Computed properties of BeGeN2 (P-6m2)

The starting structure is that of BN (P6_3/mmc), with B replaced by equal parts of Be and Ge in one ordered arrangement.

The geometry is from PBE+D3(BJ) (VASP, 520 eV cutoff) under symmetry constraints.

Computing times, on virtual CPUs of a shared server
Method | k-points | One run
PBE+D3(BJ) (VASP) | 14×14×7 | not given
r2SCAN+D3(BJ) (GPAW) | 14×14×7 | 3.7 min on 2 CPUs
HSE06 (VASP) | 8×8×4 | not given
One run is the wall time to compute the 4-atom cell from scratch, at fixed geometry with those k-points, plus any analysis of its bands, orbitals and charges, which differs between methods.

A machine-learned potential finds that this structure, once disturbed, distorts and gains at least 854 meV per atom.

The crystal is hexagonal (P-6m2). Its primitive cell in POSCAR format:
BeGeN2
1.0
3.0455 0 0
-1.5228 2.6375 0
0 0 5.2336
Be N Ge
1 2 1
Direct
0 0 0
0.6667 0.3333 0
0.3333 0.6667 0.5
0 0 0.5

Be has 3 N at 1.76 Å; Ge has 3 N at 1.76 Å.

Property | PBE+D3(BJ)
Formation energy (eV/atom) | 0.341
Volume per atom (Å³) | 10.51

It has no band gap in PBE+D3(BJ). In GPAW, PBE+D3(BJ) gives a formation energy of 0.409 eV/atom. Local-orbital LDA in the program SIESTA disagrees on the formation energy, giving 0.037 eV/atom.

In PBE+D3(BJ) it is unstable against its elements.